Relaxed structures: CdHgZnSe3

In CdHgZnSe3, one Hg atom in 4 (site 2 of 2) was replaced by Al, Ga or In. All runs used one cell of 24 atoms, in which the atoms and the lattice relaxed.

CdHgZnSe3 (P1), relaxed in r2SCAN (VASP):
24
Lattice="-0.0052 4.2095 6.9323 0.0065 4.2137 -6.9349 -11.0739 -2.1074 0.0099" pbc="T T T"
Cd -9.696 4.214 -3.477
Hg -2.54 4.21 -3.483
Zn -6.209 2.102 -3.432
Se -1.14 2.105 -2.654
Se -5.092 4.209 -2.708
Se -1.14 6.317 -2.655
Se -8.454 2.108 -2.438
Hg -5.062 0.001 -0.037
Zn -8.569 2.104 0.04
Cd -1.147 2.106 -0.007
Hg -5.061 4.212 -0.038
Zn -8.568 6.315 0.038
Cd -1.146 6.318 -0.009
Se -9.679 -0.001 0.793
Se -2.514 0.001 0.786
Se -9.679 4.21 0.792
Se -2.514 4.212 0.784
Se -6.324 2.107 1.029
Se -6.323 6.318 1.027
Zn -6.215 2.1 3.502
Cd -9.701 4.212 3.456
Hg -2.546 4.208 3.45
Se -5.098 4.206 4.226
Se -8.46 2.106 4.495

Al substituting for Hg (site 2 of 2) in CdHgZnSe3 (P1), 1 in 4, relaxed in r2SCAN (VASP):
24
Lattice="0.0207 4.222 6.861 -0.0233 4.2237 -6.862 -11.0853 -2.108 -0.0346" pbc="T T T"
Hg -2.61 4.249 -3.56
Cd -9.741 4.221 -3.5
Zn -6.22 2.177 -3.389
Se -1.155 2.196 -2.679
Se -5.108 4.227 -2.669
Se -1.157 6.28 -2.642
Se -8.48 2.112 -2.504
Al -5.102 -0.001 -0.006
Zn -8.575 2.065 -0.035
Cd -1.214 2.163 -0.04
Hg -4.933 4.215 0.022
Cd -1.128 6.287 -0.003
Zn -8.532 6.37 -0.04
Se -2.752 -0.005 0.582
Se -9.728 -0.025 0.701
Se -9.608 4.235 0.696
Se -6.244 1.946 0.916
Se -2.452 4.24 0.95
Se -6.223 6.494 0.924
Cd -9.706 4.223 3.354
Zn -6.204 2.043 3.457
Hg -2.534 4.232 3.678
Se -8.463 2.11 4.351
Se -5.177 4.22 4.375

Al substituting for Hg (site 2 of 2) in CdHgZnSe3 (P1), 1 in 4, relaxed in PBEsol (VASP):
24
Lattice="0.0172 4.2006 6.8147 -0.0195 4.2005 -6.8146 -10.999 -2.0972 -0.0291" pbc="T T T"
Cd -9.668 4.199 -3.465
Hg -2.594 4.212 -3.539
Zn -6.174 2.157 -3.372
Se -1.156 2.18 -2.653
Se -5.072 4.206 -2.649
Se -1.16 6.233 -2.626
Se -8.423 2.099 -2.485
Al -5.048 0 -0.001
Zn -8.506 2.064 -0.025
Cd -1.194 2.157 -0.029
Hg -4.882 4.199 0.008
Cd -1.121 6.242 -0.003
Zn -8.478 6.337 -0.033
Se -2.689 -0.009 0.588
Se -9.645 -0.016 0.709
Se -9.545 4.215 0.697
Se -6.183 1.97 0.908
Se -6.17 6.431 0.915
Se -2.44 4.214 0.959
Cd -9.642 4.202 3.334
Zn -6.161 2.048 3.432
Hg -2.514 4.203 3.67
Se -8.411 2.103 4.322
Se -5.131 4.2 4.329

Ga substituting for Hg (site 2 of 2) in CdHgZnSe3 (P1), 1 in 4, relaxed in r2SCAN (VASP):
24
Lattice="0.0023 4.2246 6.8956 -0.0039 4.2217 -6.8939 -11.0559 -2.1094 -0.0054" pbc="T T T"
Cd -9.706 4.222 -3.478
Hg -2.569 4.238 -3.528
Zn -6.201 2.131 -3.41
Se -1.16 2.147 -2.664
Se -5.094 4.218 -2.68
Se -1.162 6.315 -2.646
Se -8.454 2.116 -2.458
Ga -5.081 -0.002 0.011
Zn -8.549 2.095 0.018
Cd -1.177 2.12 -0.019
Hg -4.973 4.211 -0.001
Cd -1.123 6.336 0.002
Zn -8.517 6.356 0.008
Se -2.668 -0.005 0.665
Se -9.672 -0.012 0.754
Se -9.606 4.24 0.76
Se -2.464 4.237 0.855
Se -6.241 2.015 0.963
Se -6.223 6.419 0.964
Cd -9.692 4.228 3.42
Zn -6.198 2.082 3.484
Hg -2.568 4.23 3.541
Se -5.139 4.219 4.342
Se -8.452 2.111 4.429

Ga substituting for Hg (site 2 of 2) in CdHgZnSe3 (P1), 1 in 4, relaxed in PBEsol (VASP):
24
Lattice="0.0022 4.1995 6.8459 -0.0049 4.198 -6.845 -10.9746 -2.0958 -0.0059" pbc="T T T"
Cd -9.643 4.201 -3.451
Hg -2.561 4.206 -3.515
Zn -6.161 2.12 -3.392
Se -5.06 4.199 -2.66
Se -1.16 2.14 -2.639
Se -1.165 6.267 -2.627
Se -8.403 2.105 -2.446
Ga -5.028 -0.001 0.007
Zn -8.482 2.085 0.017
Cd -1.161 2.117 -0.011
Hg -4.93 4.192 -0.005
Zn -8.465 6.321 0.011
Cd -1.113 6.284 0.003
Se -2.614 -0.008 0.66
Se -9.598 -0.006 0.753
Se -9.539 4.214 0.754
Se -6.186 2.018 0.95
Se -2.449 4.21 0.866
Se -6.178 6.372 0.95
Cd -9.63 4.204 3.393
Zn -6.159 2.078 3.452
Hg -2.541 4.203 3.535
Se -5.1 4.198 4.295
Se -8.402 2.102 4.395

In substituting for Hg (site 2 of 2) in CdHgZnSe3 (P1), 1 in 4, relaxed in r2SCAN (VASP):
24
Lattice="0.003 4.2358 6.9501 -0.004 4.2387 -6.9518 -11.1313 -2.1172 -0.0051" pbc="T T T"
Cd -9.771 4.236 -3.499
Hg -2.569 4.248 -3.475
Zn -6.284 2.133 -3.439
Se -1.16 2.136 -2.668
Se -5.146 4.237 -2.749
Se -1.16 6.356 -2.667
Se -8.527 2.122 -2.458
Hg -5.002 4.226 -0.067
In -5.083 -0.006 0.009
Zn -8.623 2.114 0.025
Cd -1.131 2.135 -0.021
Cd -1.116 6.343 -0.018
Zn -8.621 6.358 0.013
Se -9.716 -0.005 0.782
Se -2.532 -0.001 0.757
Se -9.699 4.243 0.785
Se -2.485 4.243 0.802
Se -6.347 2.12 1.008
Se -6.347 6.341 1.003
Zn -6.279 2.104 3.518
Cd -9.765 4.243 3.455
Hg -2.545 4.244 3.482
Se -5.149 4.236 4.256
Se -8.528 2.119 4.485

In substituting for Hg (site 2 of 2) in CdHgZnSe3 (P1), 1 in 4, relaxed in PBEsol (VASP):
24
Lattice="0.0024 4.2149 6.8974 -0.0036 4.2153 -6.8977 -11.047 -2.106 -0.0047" pbc="T T T"
Cd -9.703 4.215 -3.469
Zn -6.23 2.119 -3.413
Hg -2.551 4.223 -3.448
Se -5.103 4.213 -2.715
Se -1.157 2.125 -2.645
Se -1.16 6.32 -2.644
Se -8.47 2.111 -2.448
Hg -4.968 4.206 -0.055
In -5.032 -0.006 0.007
Zn -8.564 2.102 0.02
Cd -1.123 2.131 -0.015
Zn -8.562 6.327 0.013
Cd -1.108 6.306 -0.013
Se -9.644 -0.003 0.778
Se -2.489 0 0.761
Se -9.628 4.22 0.779
Se -2.469 4.222 0.804
Se -6.296 2.116 0.993
Se -6.297 6.3 0.991
Cd -9.696 4.221 3.428
Zn -6.228 2.09 3.487
Hg -2.523 4.223 3.466
Se -5.106 4.213 4.211
Se -8.471 2.11 4.444
